Relaxed structures: HfNb2TiO8

In HfNb2TiO8 at 8 GPa, every Nb atom was replaced by Mo, Ru or Ta. Each began in the structure of HfNb2TiO8, and the atoms and the lattice relaxed at 8 GPa within its symmetry.

HfMo2TiO8 (Pm), at 8 GPa, relaxed in r2SCAN (VASP):
{"group": "Pm", "cell": {"a": 4.733, "b": 2.924, "c": 9.521, "beta": 90.04}, "sites": [["Hf", "1b", 0.9941, 0.5, 0.9937], ["Mo", "1a", 0.5001, 0, 0.2542], ["Mo", "1b", 0.0016, 0.5, 0.5053], ["O", "1a", 0.1998, 0, 0.8933], ["O", "1a", 0.2264, 0, 0.3998], ["O", "1a", 0.7885, 0, 0.6043], ["O", "1a", 0.7885, 0, 0.1011], ["O", "1b", 0.293, 0.5, 0.1517], ["O", "1b", 0.3022, 0.5, 0.6511], ["O", "1b", 0.6814, 0.5, 0.8424], ["O", "1b", 0.7272, 0.5, 0.3561], ["Ti", "1a", 0.4971, 0, 0.7472]]}

HfMo2TiO8 (Pm), at 8 GPa, relaxed in PBEsol (VASP):
{"group": "Pm", "cell": {"a": 4.727, "b": 2.899, "c": 9.507, "beta": 90.07}, "sites": [["Hf", "1b", 0.9939, 0.5, 0.9936], ["Mo", "1a", 0.5006, 0, 0.2544], ["Mo", "1b", 0.0027, 0.5, 0.5051], ["O", "1a", 0.2016, 0, 0.8931], ["O", "1a", 0.2245, 0, 0.3999], ["O", "1a", 0.7876, 0, 0.1023], ["O", "1a", 0.7895, 0, 0.6042], ["O", "1b", 0.2926, 0.5, 0.152], ["O", "1b", 0.3021, 0.5, 0.6502], ["O", "1b", 0.6822, 0.5, 0.8421], ["O", "1b", 0.7251, 0.5, 0.3566], ["Ti", "1a", 0.4978, 0, 0.7468]]}

HfRu2TiO8 (Pm), at 8 GPa, relaxed in r2SCAN (VASP):
{"group": "Pm", "cell": {"a": 4.602, "b": 3.086, "c": 8.982, "beta": 90.2}, "sites": [["Hf", "1b", 0.9986, 0.5, 0.0005], ["O", "1a", 0.1828, 0, 0.6003], ["O", "1a", 0.2031, 0, 0.1057], ["O", "1a", 0.8085, 0, 0.8888], ["O", "1a", 0.8148, 0, 0.4027], ["O", "1b", 0.3142, 0.5, 0.3588], ["O", "1b", 0.3229, 0.5, 0.8407], ["O", "1b", 0.6829, 0.5, 0.6419], ["O", "1b", 0.6837, 0.5, 0.1604], ["Ru", "1a", 0.4947, 0, 0.7363], ["Ru", "1b", 0.9947, 0.5, 0.5051], ["Ti", "1a", 0.4991, 0, 0.2589]]}

HfRu2TiO8 (Pm), at 8 GPa, relaxed in PBEsol (VASP):
{"group": "Pm", "cell": {"a": 4.597, "b": 3.073, "c": 8.925, "beta": 90.16}, "sites": [["Hf", "1b", 0.9984, 0.5, 0.0004], ["O", "1a", 0.1795, 0, 0.6008], ["O", "1a", 0.2043, 0, 0.1055], ["O", "1a", 0.8088, 0, 0.8873], ["O", "1a", 0.8176, 0, 0.4026], ["O", "1b", 0.3147, 0.5, 0.3601], ["O", "1b", 0.3253, 0.5, 0.8405], ["O", "1b", 0.6794, 0.5, 0.6411], ["O", "1b", 0.6839, 0.5, 0.161], ["Ru", "1a", 0.4942, 0, 0.7356], ["Ru", "1b", 0.9946, 0.5, 0.5055], ["Ti", "1a", 0.4995, 0, 0.2595]]}

HfTa2TiO8 (Pm), at 8 GPa, spin-polarized, relaxed in r2SCAN (VASP):
{"group": "Pm", "cell": {"a": 4.741, "b": 3.034, "c": 9.473, "beta": 90.19}, "sites": [["Hf", "1b", 0.996, 0.5, 0.0103], ["O", "1a", 0.2008, 0, 0.1025], ["O", "1a", 0.2051, 0, 0.6011], ["O", "1a", 0.7926, 0, 0.3986], ["O", "1a", 0.796, 0, 0.8974], ["O", "1b", 0.2979, 0.5, 0.8478], ["O", "1b", 0.3, 0.5, 0.3522], ["O", "1b", 0.6912, 0.5, 0.1558], ["O", "1b", 0.7086, 0.5, 0.6467], ["Ta", "1a", 0.5039, 0, 0.7496], ["Ta", "1b", 0.0071, 0.5, 0.4897], ["Ti", "1a", 0.5007, 0, 0.2485]]}

HfTa2TiO8 (Pm), at 8 GPa, spin-polarized, relaxed in PBEsol (VASP):
{"group": "Pm", "cell": {"a": 4.748, "b": 3.005, "c": 9.441, "beta": 90.03}, "sites": [["Hf", "1b", 0.9957, 0.5, 0.0104], ["O", "1a", 0.198, 0, 0.106], ["O", "1a", 0.2054, 0, 0.6015], ["O", "1a", 0.7967, 0, 0.3946], ["O", "1a", 0.7983, 0, 0.8968], ["O", "1b", 0.2988, 0.5, 0.8498], ["O", "1b", 0.307, 0.5, 0.3515], ["O", "1b", 0.6821, 0.5, 0.1546], ["O", "1b", 0.707, 0.5, 0.6445], ["Ta", "1a", 0.5038, 0, 0.7497], ["Ta", "1b", 0.0069, 0.5, 0.4906], ["Ti", "1a", 0.5002, 0, 0.2499]]}
